Relaxed structures from a DFT study of In on Hf's site in HfO2 (P21/c)

They can include metastable forms and reference structures, such as a clean host or a free molecule. Learned potentials proposed many of the starting structures, and made any amorphous part.

A periodic cell (Hf23InO48, charge -1), relaxed in r2SCAN:
72
Lattice="5.9776 -5.1817 -5.2301 5.9776 5.1817 -5.2301 3.3847 0 10.4407" pbc="T T T"
O 8.461 0.858 -7.029
Hf 10.204 -0.209 -6.769
Hf 7.308 -2.817 -6.309
Hf 7.294 2.384 -6.313
O 9.031 -1.716 -6.058
O 10.852 1.243 -5.339
O 6.185 3.898 -5.161
O 11.339 -1.257 -5.112
O 6.222 -1.245 -5.114
O 8.043 -3.397 -4.449
O 8.036 1.734 -4.423
Hf 9.743 -2.376 -4.159
Hf 9.773 2.806 -4.145
Hf 6.869 0.219 -3.709
Hf 11.978 0.217 -3.709
O 8.602 -0.844 -3.431
O 5.25 -3.827 -2.697
O 5.296 1.311 -2.745
O 10.408 1.339 -2.732
O 5.808 -1.336 -2.504
O 10.899 -1.327 -2.501
O 5.743 3.793 -2.484
O 2.505 0.86 -1.814
O 7.609 0.869 -1.81
O 12.713 0.86 -1.814
O 7.643 -4.3 -1.725
Hf 4.224 -0.226 -1.537
Hf 9.33 -0.213 -1.535
Hf 14.447 -0.21 -1.54
Hf 6.443 -2.822 -1.095
Hf 6.429 2.369 -1.091
O 3.048 -1.731 -0.816
O 8.16 -1.714 -0.81
O 8.158 3.445 -0.812
O 4.87 1.25 -0.127
O 9.977 1.259 -0.125
O 5.359 -1.255 0.108
O 10.471 -1.251 0.108
O 7.162 -3.429 0.834
O 7.175 1.726 0.811
O 12.284 1.733 0.8
Hf 8.899 -2.372 1.078
Hf 8.895 2.811 1.075
In 0.912 0.173 1.531
Hf 6.001 0.212 1.524
Hf 11.119 0.221 1.518
O 2.707 -0.887 1.828
O 7.735 -0.854 1.793
O 12.831 -0.86 1.774
O 7.726 4.323 1.788
O 9.559 -3.854 2.464
O 4.446 1.342 2.489
O 9.543 1.341 2.485
O 4.979 -1.337 2.736
O 10.032 -1.335 2.717
O 10.042 3.849 2.701
O 6.75 0.871 3.415
Hf 3.355 -0.221 3.699
Hf 8.466 -0.218 3.692
Hf 5.583 -2.805 4.134
Hf 5.571 2.377 4.126
O 7.292 -1.716 4.409
O 7.274 3.464 4.399
O 9.067 -3.882 5.033
O 4.014 1.262 5.104
O 9.113 1.252 5.093
O 4.49 -1.254 5.333
O 6.32 1.723 6.019
Hf 8.057 -2.396 6.303
Hf 8.034 2.814 6.295
Hf 5.151 0.214 6.737
O 6.87 -0.877 7.015

A periodic cell (Hf23InO48, charge +1), relaxed in r2SCAN:
72
Lattice="5.9776 -5.1817 -5.2301 5.9776 5.1817 -5.2301 3.3847 0 10.4407" pbc="T T T"
O 8.44 0.811 -7.018
Hf 10.143 -0.259 -6.719
Hf 7.285 2.365 -6.335
O 8.945 -1.847 -5.895
O 10.827 1.256 -5.349
O 6.145 3.83 -5.198
O 6.269 -1.295 -5.125
O 11.312 -1.252 -5.101
O 8.014 1.751 -4.439
Hf 9.737 2.796 -4.164
Hf 9.835 -2.335 -4.045
Hf 6.873 0.222 -3.722
Hf 11.994 0.234 -3.739
O 7.965 -3.363 -3.457
O 8.643 -0.78 -3.448
O 5.291 -3.881 -2.664
O 5.28 1.304 -2.734
O 10.449 1.354 -2.749
O 5.775 -1.309 -2.53
O 10.907 -1.322 -2.501
O 5.717 3.791 -2.468
O 7.92 -3.935 -2.05
O 7.629 0.935 -1.854
O 12.795 0.939 -1.904
O 2.45 0.864 -1.755
Hf 14.444 -0.238 -1.57
Hf 4.181 -0.2 -1.537
Hf 9.322 -0.175 -1.544
Hf 6.359 -2.742 -1.126
Hf 6.425 2.365 -1.097
O 3.034 -1.741 -0.829
O 8.087 -1.612 -0.808
O 8.103 3.581 -0.809
O 4.843 1.263 -0.102
O 10.008 1.28 -0.149
O 5.35 -1.269 0.085
O 10.446 -1.26 0.088
O 7.253 -3.597 0.582
O 7.213 1.69 0.752
O 12.358 1.657 0.765
Hf 8.878 -2.379 0.992
Hf 8.9 2.815 1.053
In 0.798 0.024 1.472
Hf 6.034 0.209 1.496
Hf 11.126 0.214 1.493
O 7.683 -0.95 1.817
O 2.674 -0.857 1.817
O 7.691 4.26 1.825
O 12.782 -0.946 1.861
O 9.536 -3.848 2.412
O 4.526 1.336 2.488
O 9.554 1.327 2.453
O 4.973 -1.33 2.727
O 10.01 -1.333 2.662
O 10.029 3.846 2.681
O 6.795 0.893 3.381
Hf 3.459 -0.259 3.658
Hf 8.453 -0.217 3.68
Hf 10.595 -2.75 3.976
Hf 5.617 -2.815 4.126
Hf 5.588 2.37 4.127
O 7.315 -1.711 4.45
O 7.226 3.52 4.446
O 9.235 -3.901 5.054
O 4.024 1.239 5.064
O 9.104 1.215 5.091
O 4.508 -1.272 5.315
O 6.313 1.686 6.012
Hf 8.068 -2.389 6.315
Hf 8.001 2.772 6.302
Hf 5.133 0.19 6.729
O 6.844 -0.897 7.029

A periodic cell (Hf23InO48, charge +3), relaxed in r2SCAN:
72
Lattice="5.9776 -5.1817 -5.2301 5.9776 5.1817 -5.2301 3.3847 0 10.4407" pbc="T T T"
O 8.502 0.905 -7.028
Hf 10.186 -0.251 -6.774
Hf 7.277 -2.782 -6.34
Hf 7.309 2.404 -6.307
O 9.008 -1.721 -6.046
O 10.835 1.247 -5.336
O 6.155 3.878 -5.223
O 11.332 -1.28 -5.144
O 6.197 -1.242 -5.13
O 7.97 -3.373 -4.416
O 8.033 1.828 -4.331
Hf 9.871 2.627 -4.218
Hf 9.746 -2.41 -4.149
In 6.514 -4.935 -3.936
Hf 11.999 0.138 -3.741
Hf 6.869 0.217 -3.708
O 8.607 -0.847 -3.461
O 5.293 -3.779 -2.659
O 5.315 1.32 -2.723
O 10.443 1.256 -2.745
O 10.912 -1.361 -2.532
O 5.815 -1.284 -2.523
O 5.742 3.813 -2.51
O 12.765 0.877 -1.91
O 2.525 0.907 -1.796
O 7.638 0.86 -1.794
O 7.834 -4.375 -1.699
Hf 9.359 -0.227 -1.553
Hf 14.452 -0.235 -1.615
Hf 4.239 -0.189 -1.513
Hf 6.392 -2.722 -1.121
Hf 6.454 2.392 -1.105
O 8.182 -1.793 -0.887
O 8.22 3.465 -0.807
O 3.002 -1.597 -0.635
O 4.881 1.245 -0.099
O 10.011 1.24 -0.137
O 5.413 -1.303 0.064
O 10.456 -1.275 0.096
O 7.222 -3.553 0.678
O 12.332 1.668 0.748
O 7.215 1.689 0.783
Hf 8.916 -2.406 1.066
Hf 8.952 2.747 1.074
Hf 6.018 0.226 1.502
Hf 11.12 0.195 1.511
O 7.687 -0.937 1.784
O 12.832 -0.887 1.783
O 7.733 4.249 1.762
O 2.169 -0.105 2.439
O 9.57 -3.865 2.455
O 4.457 1.302 2.52
O 9.555 1.308 2.484
O 4.772 -1.39 2.616
O 10.026 -1.334 2.696
O 10.062 3.826 2.684
O 6.754 0.86 3.388
Hf 8.486 -0.206 3.681
Hf 3.619 -0.249 3.887
Hf 5.613 -2.876 4.118
Hf 5.593 2.397 4.122
O 7.236 -1.669 4.409
O 7.255 3.487 4.393
O 8.984 -3.839 4.952
O 9.155 1.258 5.09
O 4.084 1.249 5.168
O 4.601 -1.305 5.361
O 6.375 1.677 6.008
Hf 8.023 -2.339 6.282
Hf 8.047 2.767 6.294
Hf 5.181 0.214 6.791
O 6.845 -0.924 7.098

A periodic cell (Hf23InO48, charge +2, atomic moments summing to 0.9 μB), relaxed in r2SCAN:
72
Lattice="5.9776 -5.1817 -5.2301 5.9776 5.1817 -5.2301 3.3847 0 10.4407" pbc="T T T"
O 8.445 0.821 -7.021
Hf 10.139 -0.257 -6.727
Hf 7.278 2.362 -6.336
O 8.95 -1.837 -5.884
O 10.803 1.262 -5.332
O 6.142 3.819 -5.2
O 6.267 -1.297 -5.126
O 11.329 -1.242 -5.113
O 8.019 1.723 -4.418
Hf 9.896 -2.348 -4.072
Hf 9.724 2.799 -4.148
Hf 6.837 0.211 -3.72
Hf 12.006 0.237 -3.736
O 7.978 -3.317 -3.43
O 8.612 -0.846 -3.424
O 5.307 -3.886 -2.652
O 5.282 1.301 -2.731
O 10.436 1.339 -2.743
O 5.762 -1.312 -2.528
O 10.914 -1.321 -2.513
O 5.714 3.787 -2.474
O 7.952 -3.838 -2.061
O 12.8 0.941 -1.909
O 2.452 0.875 -1.754
O 7.636 0.91 -1.847
Hf 14.447 -0.242 -1.572
Hf 4.168 -0.195 -1.536
Hf 9.349 -0.168 -1.537
Hf 6.301 -2.734 -1.1
Hf 6.436 2.366 -1.107
O 3.018 -1.732 -0.803
O 8.071 -1.622 -0.821
O 8.11 3.584 -0.832
O 4.847 1.269 -0.104
O 10.011 1.28 -0.143
O 5.339 -1.265 0.088
O 10.434 -1.265 0.077
O 7.251 -3.597 0.569
O 7.212 1.698 0.746
O 12.363 1.65 0.761
Hf 8.888 -2.4 1.002
Hf 8.905 2.811 1.054
In 0.775 0.021 1.464
Hf 6.042 0.211 1.493
Hf 11.124 0.212 1.493
O 7.687 -0.955 1.791
O 2.659 -0.813 1.817
O 7.699 4.262 1.816
O 12.775 -0.951 1.864
O 9.536 -3.851 2.417
O 4.529 1.332 2.486
O 9.551 1.326 2.455
O 4.965 -1.34 2.718
O 10.008 -1.333 2.657
O 10.032 3.842 2.681
O 6.794 0.887 3.374
Hf 3.487 -0.255 3.667
Hf 8.457 -0.212 3.676
Hf 10.598 -2.741 3.976
Hf 5.624 -2.819 4.127
Hf 5.597 2.371 4.127
O 7.318 -1.711 4.443
O 7.225 3.522 4.443
O 9.253 -3.904 5.063
O 4.018 1.24 5.062
O 9.103 1.211 5.093
O 4.511 -1.27 5.309
O 6.31 1.68 6.007
Hf 8.063 -2.392 6.312
Hf 7.994 2.77 6.3
Hf 5.135 0.186 6.731
O 6.837 -0.906 7.037

A periodic cell (Hf23InO48, charge -3), relaxed in r2SCAN:
72
Lattice="5.9776 -5.1817 -5.2301 5.9776 5.1817 -5.2301 3.3847 0 10.4407" pbc="T T T"
O 8.415 0.808 -7.018
Hf 10.216 -0.205 -6.774
Hf 7.321 -2.81 -6.301
Hf 7.281 2.381 -6.338
O 9.024 -1.671 -6.072
O 10.857 1.211 -5.274
O 11.371 -1.255 -5.088
O 6.236 -1.246 -5.122
O 8.07 -3.258 -4.465
O 8.016 1.77 -4.413
Hf 9.764 -2.351 -4.173
Hf 9.793 2.784 -4.151
Hf 6.87 0.21 -3.725
Hf 11.97 0.221 -3.689
O 8.639 -0.791 -3.438
O 5.297 1.251 -2.768
O 10.39 1.351 -2.703
O 5.071 -3.69 -2.536
O 5.867 -1.32 -2.519
O 10.893 -1.312 -2.488
O 5.587 3.654 -2.399
O 2.52 0.859 -1.825
O 7.604 0.86 -1.8
O 12.694 0.852 -1.81
O 7.661 -4.309 -1.571
Hf 4.234 -0.245 -1.554
Hf 14.454 -0.214 -1.563
Hf 9.323 -0.21 -1.527
Hf 6.425 -2.836 -1.085
Hf 6.415 2.343 -1.079
O 3.04 -1.733 -0.815
O 8.159 -1.714 -0.812
O 8.156 3.419 -0.82
O 4.861 1.236 -0.124
O 9.976 1.262 -0.116
O 5.365 -1.262 0.088
O 10.455 -1.246 0.115
O 7.168 1.727 0.835
O 12.28 1.741 0.812
O 7.138 -3.392 0.889
Hf 8.899 -2.377 1.077
Hf 8.896 2.806 1.061
In 0.962 0.126 1.486
Hf 5.992 0.196 1.539
Hf 11.123 0.222 1.52
O 12.826 -0.843 1.748
O 7.756 -0.831 1.778
O 7.733 4.328 1.778
O 2.89 -0.891 1.881
O 9.588 -3.873 2.413
O 4.453 1.35 2.495
O 9.529 1.347 2.476
O 10.087 3.85 2.627
O 5.119 -1.351 2.74
O 10.024 -1.346 2.711
O 6.764 0.887 3.415
Hf 3.349 -0.216 3.714
Hf 8.467 -0.231 3.696
Hf 5.599 -2.801 4.138
Hf 5.566 2.383 4.125
O 7.276 -1.683 4.43
O 7.172 3.529 4.41
O 8.98 -3.787 4.883
O 9.111 1.202 5.093
O 4.043 1.276 5.113
O 9.461 3.747 5.081
O 4.486 -1.251 5.308
O 6.344 1.714 6.011
Hf 8.096 -2.433 6.314
Hf 8.031 2.82 6.285
Hf 5.169 0.204 6.723
O 6.895 -0.89 7.01

A periodic cell (Hf23InO48, charge -2, atomic moments summing to 0.8 μB), relaxed in r2SCAN:
72
Lattice="5.9776 -5.1817 -5.2301 5.9776 5.1817 -5.2301 3.3847 0 10.4407" pbc="T T T"
O 8.443 0.843 -7.025
Hf 10.206 -0.208 -6.775
Hf 7.305 -2.814 -6.306
Hf 7.283 2.387 -6.316
O 9.027 -1.708 -6.064
O 10.848 1.234 -5.319
O 6.162 3.87 -5.199
O 11.352 -1.256 -5.109
O 6.231 -1.242 -5.121
O 8.048 -3.363 -4.454
O 8.027 1.743 -4.419
Hf 9.752 -2.373 -4.168
Hf 9.779 2.797 -4.147
Hf 6.866 0.213 -3.713
Hf 11.974 0.216 -3.701
O 8.615 -0.829 -3.434
O 5.301 1.302 -2.751
O 5.222 -3.804 -2.666
O 10.4 1.343 -2.722
O 5.837 -1.329 -2.513
O 10.897 -1.326 -2.5
O 5.716 3.773 -2.477
O 12.705 0.849 -1.805
O 2.504 0.855 -1.812
O 7.607 0.867 -1.805
O 7.649 -4.301 -1.693
Hf 4.224 -0.235 -1.545
Hf 9.326 -0.214 -1.535
Hf 14.454 -0.216 -1.545
Hf 6.434 -2.827 -1.091
Hf 6.42 2.369 -1.091
O 3.045 -1.734 -0.816
O 8.157 -1.712 -0.808
O 8.158 3.439 -0.814
O 4.861 1.247 -0.126
O 9.975 1.257 -0.12
O 5.357 -1.256 0.104
O 10.468 -1.251 0.107
O 7.167 1.733 0.82
O 12.279 1.746 0.811
O 7.152 -3.418 0.85
Hf 8.901 -2.373 1.076
Hf 8.894 2.81 1.071
In 0.934 0.165 1.528
Hf 5.998 0.21 1.527
Hf 11.119 0.223 1.519
O 2.748 -0.895 1.846
O 7.74 -0.845 1.787
O 12.836 -0.846 1.758
O 7.732 4.331 1.784
O 9.563 -3.854 2.455
O 4.439 1.338 2.492
O 9.535 1.345 2.484
O 5.013 -1.343 2.734
O 10.032 -1.335 2.709
O 10.066 3.851 2.678
O 6.749 0.867 3.418
Hf 3.361 -0.221 3.701
Hf 8.468 -0.221 3.691
Hf 5.588 -2.806 4.139
Hf 5.568 2.379 4.129
O 7.292 -1.716 4.409
O 7.249 3.469 4.399
O 9.044 -3.868 5.009
O 9.107 1.237 5.095
O 4.014 1.265 5.11
O 4.49 -1.253 5.324
O 6.319 1.727 6.022
Hf 8.072 -2.406 6.305
Hf 8.033 2.812 6.29
Hf 5.154 0.21 6.739
O 6.885 -0.868 7.008

A periodic cell (Hf23InO48, charge +1), relaxed in r2SCAN:
72
Lattice="5.9776 -5.1817 -5.2301 5.9776 5.1817 -5.2301 3.3847 0 10.4407" pbc="T T T"
O 8.545 0.94 -7.011
Hf 10.237 -0.197 -6.711
Hf 7.308 -2.773 -6.267
Hf 7.311 2.413 -6.287
O 9.035 -1.688 -6
O 10.88 1.31 -5.245
O 6.186 3.901 -5.17
O 11.334 -1.266 -5.089
O 6.234 -1.228 -5.082
O 8.027 1.795 -4.365
O 8.017 -3.372 -4.347
Hf 9.731 -2.376 -4.112
Hf 9.723 2.854 -4.055
Hf 11.914 0.141 -3.667
Hf 6.875 0.257 -3.685
O 8.611 -0.811 -3.402
O 10.403 1.346 -2.686
O 5.301 1.359 -2.702
O 5.44 -3.794 -2.631
O 5.785 -1.258 -2.48
O 10.91 -1.303 -2.474
O 5.799 3.848 -2.449
O 12.813 1.02 -1.986
O 2.504 0.907 -1.772
O 7.606 0.876 -1.78
Hf 14.458 -0.189 -1.559
Hf 4.194 -0.153 -1.497
Hf 9.315 -0.18 -1.505
Hf 6.321 -2.632 -1.071
Hf 6.451 2.387 -1.06
O 7.532 -4.346 -0.844
O 8.153 -1.724 -0.791
O 8.213 3.417 -0.779
O 3.044 -1.653 -0.709
O 4.876 1.265 -0.068
O 10.031 1.264 -0.088
O 10.49 -1.236 0.142
O 5.375 -1.255 0.168
O 7.436 -3.758 0.54
O 7.211 1.689 0.822
O 12.367 1.695 0.778
Hf 9.029 -2.317 1.091
Hf 8.909 2.797 1.113
In 0.879 0.151 1.448
Hf 6.021 0.238 1.569
Hf 11.172 0.252 1.561
O 7.7 -0.972 1.834
O 7.686 4.258 1.837
O 12.87 -0.843 1.855
O 2.662 -0.776 1.992
O 9.587 -3.812 2.475
O 9.583 1.342 2.514
O 4.439 1.348 2.556
O 10.069 -1.3 2.745
O 10.046 3.877 2.72
O 4.972 -1.325 2.789
O 6.798 0.909 3.41
Hf 8.493 -0.205 3.722
Hf 3.465 -0.257 3.823
Hf 5.621 -2.806 4.157
Hf 5.623 2.394 4.154
O 7.291 -1.657 4.48
O 7.247 3.567 4.46
O 9.072 -3.867 5.046
O 4.087 1.276 5.139
O 9.137 1.269 5.114
O 4.527 -1.247 5.374
O 6.367 1.733 6.038
Hf 8.074 -2.359 6.316
Hf 8.052 2.843 6.33
Hf 5.183 0.237 6.775
O 6.859 -0.887 7.085

A periodic cell (Hf47InO96, charge -1), relaxed in r2SCAN:
144
Lattice="-4.249 10.3634 -5.2171 -4.249 -10.3634 -5.2171 -6.8419 0 10.4537" pbc="T T T"
In -7.588 0.172 -8.906
O -8.738 -1.393 -7.688
O -6.863 -4.317 -7.023
O -6.833 0.881 -6.933
Hf -10.248 -0.212 -6.743
Hf -8.04 -2.815 -6.301
Hf -8.033 2.358 -6.303
O -6.318 -1.737 -6.016
O -6.317 3.472 -6.013
O -4.548 -9.06 -5.402
O -4.491 -3.922 -5.336
O -9.609 1.25 -5.309
O -4.478 1.262 -5.324
O -4.494 6.428 -5.335
O -9.117 -1.258 -5.086
O -7.296 -3.463 -4.398
O -7.309 1.741 -4.377
O -7.303 6.901 -4.41
Hf -5.556 -7.581 -4.13
Hf -10.685 -2.375 -4.127
Hf -5.579 -2.376 -4.132
Hf -5.579 2.806 -4.13
Hf -5.58 7.991 -4.132
Hf -8.461 -4.972 -3.686
Hf -3.353 -4.965 -3.696
Hf -8.472 0.219 -3.682
Hf -3.356 0.218 -3.694
Hf -8.47 5.396 -3.691
Hf -3.354 5.395 -3.698
O -6.746 -6.057 -3.411
O -11.857 -0.871 -3.406
O -6.752 -0.866 -3.411
O -6.751 4.316 -3.41
O -4.98 -9.01 -2.682
O -10.033 -3.851 -2.719
O -4.926 -3.849 -2.725
O -10.04 1.335 -2.709
O -4.932 1.33 -2.722
O -4.927 6.489 -2.731
O -4.426 -6.511 -2.493
O -9.552 -1.339 -2.48
O -4.445 -1.335 -2.491
O -9.548 3.843 -2.483
O -4.44 3.84 -2.491
O -7.725 -4.322 -1.793
O -2.614 -4.311 -1.801
O -12.837 0.86 -1.797
O -7.732 0.86 -1.784
O -2.627 0.866 -1.807
O -7.727 6.044 -1.794
Hf -6.002 -5.408 -1.524
Hf -11.123 -0.222 -1.507
Hf -6.01 -0.218 -1.519
Hf -6.006 4.961 -1.522
Hf -8.899 -2.814 -1.077
Hf -3.791 -2.809 -1.085
Hf -8.904 2.371 -1.07
Hf -3.785 2.373 -1.08
Hf -8.896 7.554 -1.074
O -7.181 -6.91 -0.801
O -12.291 -1.729 -0.793
O -7.181 -1.73 -0.803
O -2.092 -1.717 -0.811
O -7.182 3.454 -0.801
O -2.082 3.469 -0.807
O -7.184 8.636 -0.796
O -10.456 -3.941 -0.112
O -5.361 -3.929 -0.114
O -10.464 1.249 -0.102
O -5.361 1.254 -0.113
O -10.467 6.438 -0.103
O -5.356 6.432 -0.113
O -9.98 -6.443 0.128
O -4.876 -6.435 0.123
O -9.975 -1.262 0.128
O -4.877 -1.257 0.12
O -9.976 3.928 0.126
O -4.875 3.925 0.122
O -8.155 -8.639 0.815
O -13.273 -3.464 0.822
O -8.157 -3.461 0.817
O -8.158 1.721 0.82
O -3.057 1.727 0.811
O -13.27 1.785 0.794
O -8.156 6.9 0.818
Hf -6.435 -7.557 1.093
Hf -11.542 -2.381 1.105
Hf -6.439 -2.376 1.09
Hf -11.57 2.802 1.093
Hf -6.441 2.805 1.09
Hf -9.33 -4.971 1.537
Hf -9.335 0.211 1.541
Hf -4.219 0.216 1.528
Hf -9.335 5.396 1.54
O -7.607 -6.047 1.807
O -12.634 -0.894 1.845
O -7.606 -0.867 1.808
O -2.514 -0.869 1.801
O -12.716 4.335 1.817
O -7.612 4.312 1.809
O -10.895 -3.854 2.511
O -5.785 -3.846 2.498
O -10.886 1.339 2.513
O -5.791 1.335 2.497
O -10.9 6.521 2.507
O -10.419 -6.514 2.735
O -5.303 -1.341 2.732
O -5.302 3.842 2.731
O -10.414 3.852 2.748
O -10.411 9.03 2.725
O -10.367 -1.343 2.754
O -8.583 -4.313 3.426
O -8.582 0.868 3.431
O -3.491 0.856 3.426
O -8.588 6.044 3.429
Hf -11.987 -5.404 3.714
Hf -6.864 -5.399 3.704
Hf -11.984 -0.222 3.717
Hf -6.867 -0.219 3.701
Hf -11.985 4.964 3.713
Hf -6.871 4.962 3.702
Hf -9.759 -2.81 4.149
Hf -9.762 2.374 4.148
Hf -4.649 2.369 4.139
Hf -9.764 -7.997 4.154
Hf -9.771 7.563 4.152
O -8.034 -6.895 4.407
O -8.036 -1.726 4.424
O -8.04 3.456 4.421
O -6.215 1.252 5.105
O -10.852 -6.424 5.348
O -5.73 -1.257 5.34
O -10.887 9.073 5.304
O -10.847 -1.261 5.358
O -10.844 3.921 5.353
O -9.02 -3.455 6.042
O -9.016 1.721 6.041
Hf -7.301 -2.371 6.317
Hf -7.299 2.805 6.315
Hf -5.079 0.215 6.749
O -8.479 -0.868 7.027
O -8.476 4.308 7.035
O -6.644 1.328 7.701
Hf -7.736 -0.211 8.929

A periodic cell (Hf47InO96, charge +1), relaxed in r2SCAN:
144
Lattice="-4.249 10.3634 -5.2171 -4.249 -10.3634 -5.2171 -6.8419 0 10.4537" pbc="T T T"
In -7.625 0.127 -9.014
O -9.045 1.37 -7.87
O -8.705 -1.376 -7.685
O -6.858 -4.316 -7.024
Hf -10.233 -0.222 -6.731
Hf -8.031 -2.825 -6.301
Hf -8.159 2.533 -6.319
O -6.952 0.821 -6.073
O -6.282 -1.768 -6.011
O -6.33 3.443 -6.033
O -4.551 -9.072 -5.398
O -4.479 -3.924 -5.328
O -9.567 1.28 -5.262
O -4.417 1.261 -5.323
O -4.485 6.421 -5.342
O -9.14 -1.285 -5.09
O -7.048 1.406 -4.696
O -7.3 -3.479 -4.408
O -7.29 6.875 -4.416
Hf -5.564 -7.559 -4.152
Hf -10.716 -2.394 -4.127
Hf -5.589 -2.394 -4.121
Hf -5.456 2.843 -4.149
Hf -5.587 7.98 -4.136
Hf -8.483 -4.972 -3.696
Hf -3.35 -4.944 -3.703
Hf -8.541 0.121 -3.661
Hf -3.323 0.227 -3.684
Hf -8.469 5.399 -3.675
Hf -3.331 5.418 -3.692
O -6.767 -6.055 -3.41
O -11.867 -0.884 -3.379
O -6.797 -0.929 -3.385
O -6.791 4.187 -3.414
O -10.044 -3.837 -2.712
O -4.931 -3.836 -2.715
O -10.053 1.318 -2.693
O -4.913 1.352 -2.743
O -4.93 6.49 -2.736
O -4.469 -6.458 -2.508
O -9.554 -1.321 -2.469
O -4.457 -1.317 -2.492
O -9.558 3.838 -2.484
O -4.422 3.853 -2.504
O -7.658 0.993 -1.959
O -7.745 -4.289 -1.799
O -2.62 -4.309 -1.804
O -12.849 0.871 -1.775
O -2.618 0.87 -1.808
O -7.707 6.047 -1.822
Hf -6.057 -5.359 -1.53
Hf -11.148 -0.205 -1.484
Hf -6.008 -0.21 -1.54
Hf -6.003 4.948 -1.525
Hf -3.799 -2.801 -1.081
Hf -8.9 2.383 -1.075
Hf -3.777 2.374 -1.079
Hf -8.898 7.55 -1.084
Hf -8.917 -2.798 -1.048
O -7.164 -6.903 -0.787
O -7.216 -1.665 -0.777
O -2.105 -1.714 -0.806
O -7.195 3.482 -0.775
O -2.074 3.475 -0.8
O -7.185 8.648 -0.799
O -12.329 -1.682 -0.73
O -10.483 -3.909 -0.089
O -5.367 -3.934 -0.105
O -10.464 1.26 -0.089
O -5.344 1.254 -0.122
O -10.464 6.436 -0.106
O -5.362 6.42 -0.117
O -4.858 -6.454 0.13
O -9.964 -6.428 0.129
O -4.875 -1.26 0.12
O -9.975 3.921 0.129
O -4.872 3.916 0.112
O -10.002 -1.252 0.153
O -8.153 -8.65 0.818
O -8.151 -3.459 0.814
O -13.285 -3.419 0.845
O -8.127 1.678 0.774
O -3.029 1.717 0.807
O -8.157 6.884 0.801
O -13.294 1.787 0.874
Hf -6.468 -7.564 1.12
Hf -6.439 -2.361 1.097
Hf -11.577 -2.344 1.142
Hf -11.57 2.798 1.106
Hf -6.436 2.806 1.092
Hf -9.335 -4.957 1.538
Hf -9.327 0.221 1.544
Hf -4.205 0.213 1.527
Hf -9.333 5.384 1.54
O -7.617 -6.045 1.819
O -7.614 -0.874 1.828
O -2.483 -0.863 1.819
O -12.723 4.338 1.814
O -7.618 4.295 1.827
O -12.686 -0.813 1.981
O -10.899 -3.836 2.516
O -5.779 -3.848 2.502
O -10.91 1.327 2.54
O -5.763 1.331 2.496
O -10.899 6.511 2.507
O -10.41 -6.512 2.747
O -5.291 -1.335 2.731
O -10.416 3.844 2.744
O -5.297 3.848 2.734
O -10.407 9.023 2.719
O -10.371 -1.338 2.778
O -8.581 -4.32 3.43
O -8.565 0.884 3.416
O -3.435 0.891 3.414
O -8.58 6.059 3.43
Hf -11.977 -5.394 3.713
Hf -6.868 -5.407 3.716
Hf -6.854 -0.219 3.704
Hf -11.991 4.973 3.692
Hf -6.864 4.973 3.709
Hf -11.876 -0.273 3.805
Hf -9.723 2.379 4.137
Hf -4.641 2.374 4.136
Hf -9.772 7.558 4.141
Hf -9.772 -7.986 4.167
Hf -9.733 -2.829 4.157
O -8.041 -6.91 4.428
O -8.029 -1.72 4.429
O -8.027 3.47 4.432
O -6.204 1.259 5.103
O -5.717 -1.257 5.337
O -10.905 9.048 5.275
O -10.854 -6.424 5.354
O -10.829 -1.262 5.368
O -10.837 3.926 5.352
O -9.008 -3.453 6.043
O -8.993 1.733 6.044
Hf -7.283 -2.376 6.313
Hf -7.281 2.814 6.322
Hf -5.087 0.213 6.756
O -8.47 -0.874 7.031
O -8.463 4.324 7.033
O -6.642 1.332 7.708
Hf -7.741 -0.219 8.912
